Computed properties of In2GaP3 (Immm)

This crystal was modelled from In2GaAs3 (Immm; itself made from InAs by substitution) by replacing As by P.

r2SCAN: meta-GGA DFT (VASP), gave the structure
PET-MAD-S 1.6: machine-learned potential, relaxed for itself

Computing times, on virtual CPUs of a shared Intel Xeon server
Method | k-points | One run
r2SCAN (VASP) | 10×10×10 | 3.5 min on 4 CPUs
r2SCAN+D4 (VASP) | 10×10×10 | 8.1 min on 2 CPUs
MS-PBEl (VASP) | 10×10×10 | 6.9 min on 2 CPUs
HSE06 (VASP) | 6×6×6 | 38 min on 16 CPUs
PET-MAD-S 1.6 | n/a | under 1 s on 1 CPU
One run is the wall time to compute the 6-atom cell from scratch, at fixed geometry with those k-points, plus any analysis of its bands, orbitals and charges, which differs between methods.

A machine-learned potential finds that this structure, once disturbed, distorts and gains at least 79 meV per atom. The formation energy's elemental references include orthorhombic P. The density of states is a broadened average over interpolated bands, and can be 20% or more from the value at the Fermi level itself.

The crystal is orthorhombic (Immm). Its primitive cell in extended XYZ format, in Å:
6
Lattice="-3.7831 0 0 0 5.403 0 1.8916 -2.7015 -5.7091" pbc="T T T"
Ga -1.892 0 0
P -1.892 2.702 -3.938
P 0 0 -1.771
P -1.892 2.702 0
In -1.892 0 -3.786
In 0 2.702 -1.923

Formation energy (eV/atom): r2SCAN gives −0.040, PET-MAD-S 1.6 gives −0.054
Volume per atom (Å³): r2SCAN gives 19.45, PET-MAD-S 1.6 gives 19.42
Bulk modulus (GPa): PET-MAD-S 1.6 gives 82
Density of states at E_F (states/eV per atom): r2SCAN gives 0.51

It has no band gap in r2SCAN, and the states at the Fermi level are mainly P p. The tight-binding model GFN1-xTB has no result, as it failed a test of convergence.

At 0 K, PET-MAD-S 1.6 finds it unstable, with imaginary vibration at the zone centre (down to 98i cm⁻¹).